Relaxed structures: Ta2MoVS8

The amount of Cl in Ta2MoVS8 was varied, by putting it in place of one S atom (next to 2 Ta and 1 V) in cells of 24 and 12 atoms. In each cell the atoms and the lattice relaxed.

Cl substituting for S (next to 2 Ta and 1 V) in Ta2MoVS8 (Pmm2), 6.25% Cl, spin-polarized, relaxed in r2SCAN+D3(BJ):
24
Lattice="-3.2542 -0.0002 5.6468 3.2542 -0.0002 5.6468 0 12.2313 -0.0004" pbc="T T T"
Ta -0.067 6.139 0.885
S -0.002 1.519 0.967
S 0.001 10.7 0.968
S -1.627 1.556 3.758
S 1.627 1.554 3.759
V -1.627 6.14 3.762
V 1.627 6.124 3.834
S -1.627 10.665 3.758
S 1.627 10.667 3.756
S 0 4.616 4.661
S 0.012 7.647 4.664
Ta -0.002 12.224 4.687
Ta 0.067 6.139 6.532
S 0.002 1.519 6.614
S -0.001 10.7 6.614
Cl -1.627 4.532 7.536
S 1.627 4.579 7.572
S -1.627 7.582 7.563
S 1.627 7.693 7.561
Mo -1.627 12.226 7.555
Mo 1.627 12.224 7.558
S 0 4.616 10.308
S -0.012 7.647 10.311
Ta 0.002 12.224 10.334

Cl substituting for S (next to 2 Ta and 1 V) in Ta2MoVS8 (Pmm2), 6.25% Cl, spin-polarized, relaxed in rVV10:
24
Lattice="-3.2902 -0.0008 5.7131 3.2902 -0.0008 5.7131 0 12.2829 -0.0017" pbc="T T T"
Ta -0.075 6.166 0.891
S -0.002 1.552 0.977
S 0.001 10.719 0.977
S -1.645 1.57 3.797
S 1.645 1.57 3.799
V -1.645 6.171 3.81
S -1.645 10.7 3.794
S 1.645 10.7 3.792
V 1.645 6.154 3.92
S -0.016 4.628 4.7
S -0.007 7.693 4.706
Ta 0 12.276 4.754
Ta 0.075 6.165 6.604
S 0.002 1.552 6.69
S -0.001 10.718 6.69
Cl -1.645 4.538 7.635
Mo -1.645 12.278 7.626
Mo 1.645 12.276 7.626
S 1.645 4.591 7.673
S -1.645 7.598 7.669
S 1.645 7.733 7.662
S 0.016 4.627 10.413
S 0.007 7.692 10.419
Ta 0 12.275 10.467

Cl substituting for S (next to 2 Ta and 1 V) in Ta2MoVS8 (Pmm2), 6.25% Cl, spin-polarized, relaxed in HSE06+D3(BJ):
24
Lattice="-3.206 -0.0013 5.5665 3.206 -0.0013 5.5665 0 11.8488 -0.0028" pbc="T T T"
Ta -0.066 5.949 0.876
S -0.002 1.51 0.957
S 0.001 10.322 0.955
S -1.603 1.559 3.703
S 1.603 1.559 3.704
V -1.603 5.944 3.705
S -1.603 10.274 3.701
S 1.603 10.275 3.697
V 1.603 5.933 3.769
S 0 4.428 4.592
S 0.013 7.449 4.592
Ta -0.001 11.838 4.61
Ta 0.066 5.948 6.442
S 0.002 1.508 6.524
S -0.001 10.321 6.521
Cl -1.603 4.355 7.429
S 1.603 4.38 7.465
S -1.603 7.406 7.454
S 1.603 7.506 7.457
Mo -1.603 11.839 7.456
Mo 1.603 11.838 7.457
S 0 4.427 10.159
S -0.013 7.447 10.158
Ta 0.001 11.837 10.176

Cl substituting for S (next to 2 Ta and 1 V) in Ta2MoVS8 (Pmm2), 12.5% Cl, spin-polarized, relaxed in r2SCAN+D3(BJ):
12
Lattice="-3.2393 0 0 0 -0.008 -5.6508 0 -12.2423 -0.0171" pbc="T T T"
Ta 0 -6.077 -4.821
S 0 -10.73 -4.695
S 0 -1.549 -4.672
Cl -1.62 -7.703 -3.77
S -1.62 -4.62 -3.737
Mo -1.62 -0.018 -3.742
S -1.62 -10.7 -1.905
S -1.62 -1.568 -1.886
V -1.62 -6.095 -1.81
S 0 -7.623 -1.013
S 0 -4.56 -0.996
Ta 0 -0.015 -0.943

Cl substituting for S (next to 2 Ta and 1 V) in Ta2MoVS8 (Pmm2), 12.5% Cl, spin-polarized, relaxed in rVV10:
12
Lattice="-3.2871 0 0 0 -0.0054 -5.709 0 -12.2933 -0.0116" pbc="T T T"
Ta 0 -6.102 -4.861
S 0 -10.752 -4.743
S 0 -1.573 -4.725
Cl -1.644 -7.748 -3.791
S -1.644 -4.639 -3.758
Mo -1.644 -0.014 -3.791
S -1.644 -10.729 -1.922
S -1.644 -1.589 -1.912
V -1.644 -6.115 -1.83
S 0 -7.657 -1.024
S 0 -4.568 -1.001
Ta 0 -0.013 -0.955
